Relaxed structures: AuIn4

In AuIn4, every Au atom was replaced by Ni, Cu, Pd or Ag. Each began in the structure of AuIn4, and the atoms and the lattice relaxed within its symmetry.

AuIn4 (I41/a), relaxed in PBEsol (GPAW):
{"group": "I4_1/a", "origin": 2, "cell": {"a": 6.165, "c": 12.568}, "sites": [["Au", "4b", 0, 0.25, 0.625], ["In", "16f", 0.1731, 0.0236, 0.2121]]}

NiIn4 (I41/amd), held on the lattice of AuIn4, relaxed in PBEsol (GPAW):
{"group": "I4_1/amd", "origin": 2, "cell": {"a": 6.165, "c": 12.563}, "sites": [["In", "16f", 0.2465, 0, 0.5], ["Ni", "4a", 0, 0.25, 0.875]]}
